Crystal record: HfMo2NbN4 (Pmm2)

This crystal was derived from HfZr2NbN4 (Pmm2; itself made from HfN by substitution) by replacing Zr by Mo.

How was it computed?
We optimised the atoms and lattice with plane-wave r2SCAN in our DFT code, keeping the symmetry. For comparison we relaxed it with PBEsol (our DFT code).

Computing times, on virtual CPUs of a shared AMD EPYC server
Method | k-points | One run
r2SCAN (our DFT code) | 11×6×7 | 67 s on 1 CPU
PBEsol (our DFT code) | 11×6×7 | 40 s on 1 CPU
OFR2 (VASP) | 11×6×7 | not given
r2SCAN+rVV10 (VASP) | 11×6×7 | not given
HSE06 (our DFT code) | 9×5×6 | 94 s on 2 CPUs
HSE12+SOC (our DFT code) | 9×5×6 | 3.7 min on 12 CPUs
PBEsol+DMFT (w2dynamics) | 12×8×6 | not given
One run is the wall time to compute the 8-atom cell from scratch, at fixed geometry with those k-points, plus any analysis of its bands, orbitals and charges, which differs between methods. DMFT's k-points and times are for primitive cells, which can have fewer atoms, and one run covers its bands and all the iterations of its loop.

The resistivity is only the part that phonons cause in a perfect, ordered crystal, by the Boltzmann equation with harmonic phonons and no thermal expansion. In tests, half of 74 compounds measured 1.1 to 2 times r2SCAN's value, or 1.2 to 2.1 times PBEsol's, in part from their defects. A quarter measured more, carbides often several times as much, and a few about a third less than was computed. Spin-orbit coupling is left out, and can matter with Hf: in tests with Ta, W, Re, Ir and Pt, leaving it out put the resistivity 4 to 36% low. The mean over directions is the inverse of the mean conductivity, and is near a polycrystal's value.

What does the calculation predict?
Property | r2SCAN | PBEsol
Formation energy (eV/atom) | −0.985 | −1.011
Volume per atom (Å³) | 10.54 | 10.33
Resistivity from phonons at 300 K (mean over directions), in μΩ cm | 47.6 | 44.3
Bulk modulus (GPa) | n/a | 337

It has no band gap in r2SCAN, and the states at the Fermi level are mainly Mo d. It has none in HSE06 or HSE12+SOC either. LDA in the program Quantum ESPRESSO disagrees on the formation energy, giving −1.279 eV/atom. Dynamical mean-field theory (PBEsol+DMFT in w2dynamics; U = 3.7 eV and J = 0.53 eV on Mo d; U = 3.1 eV and J = 0.48 eV on Nb d; a static U of 6 eV on N p) describes the paramagnet at 600 K. Such results depend on U and J, and some true Mott insulators stay metals. The paramagnet is a Fermi liquid. It has a mass enhancement of 1.1 and no large unscreened d moment.

What is known of its stability?
At 0 K, r2SCAN finds no imaginary vibration in a supercell of 128 atoms.

Where are the atoms?
The crystal is orthorhombic (Pmm2). Its primitive cell in extended XYZ format, in Å:
8
Lattice="2.9643 0 0 0 5.565 0 0 0 5.1098" pbc="T T T"
N 0 4.206 0.002
N 0 1.359 0.002
N 1.482 4.2 2.536
N 1.482 1.365 2.536
Mo 0 0 3.409
Mo 0 2.782 1.728
Nb 1.482 0 0.861
Hf 1.482 2.782 4.254